Ta5W3 (R32)

This crystal was built from W (Pm-3n) by replacing 62.5% of the W by Ta in an ordered pattern.

How was it computed?
We optimised the atoms and lattice with plane-wave r2SCAN in VASP, keeping the symmetry. We then ran the hybrid HSE06 (VASP) on the result. For comparison we relaxed it with PBEsol (VASP).

Computing times, on virtual CPUs of a shared Intel Xeon server
Method | k-points | One run
r2SCAN (VASP) | 8×8×8 | not given
r2SCAN (GPAW) | 8×8×8 | 4.6 min on 8 CPUs
PBEsol (VASP) | 8×8×8 | not given
revTPSS (VASP) | 8×8×8 | not given
MS-B86bl (VASP) | 8×8×8 | not given
HSE06 (VASP) | 6×6×6 | not given
HSE12s (VASP) | 6×6×6 | not given
One run is the wall time to compute the 8-atom cell from scratch, at fixed geometry with those k-points, plus any analysis of its bands, orbitals and charges, which differs between methods. HSE06 (VASP) takes its exact exchange from every second k-point along each axis.

HSE06 tends to make a metal's bands too wide and its moments too large, so a GGA is often nearer to measurement. The density of states is a broadened average over interpolated bands, and can be 20% or more from the value at the Fermi level itself.

Where are the atoms?
The crystal is trigonal (R32). Its primitive cell in JSON:
{"lattice_angstrom": [[5.2011, 0.0086, 0.0086], [0.0086, 5.2011, -0.0086], [0.0086, -0.0086, 5.2011]], "species": ["Ta", "Ta", "Ta", "Ta", "Ta", "W", "W", "W"], "fractional": [[0.9918, 0.0082, 0.0082], [0.5082, 0.4918, 0.4918], [0.25, 0.9956, 0.5044], [0.4956, 0.75, 0.9956], [0.0044, 0.5044, 0.75], [0.75, 0.994, 0.506], [0.494, 0.25, 0.994], [0.006, 0.506, 0.25]]}

What does the calculation predict?
Method | Formation energy (eV/atom) | Volume per atom (Å³) | Density of states within 0.4 eV of E_F (states/eV per atom)
r2SCAN | 0.065 | 17.59 | 0.90
HSE06 | n/a | n/a | 0.70
PBEsol | 0.078 | 17.25 | 0.99

It has no band gap in r2SCAN, and the states at the Fermi level are mainly Ta d and W d. It has none in HSE06 or HSE12s either.

What is known of its stability?
At 0 K, the machine-learned potential PET-OMAD-S finds no imaginary vibration in a supercell of 64 atoms. In r2SCAN it is unstable against its elements.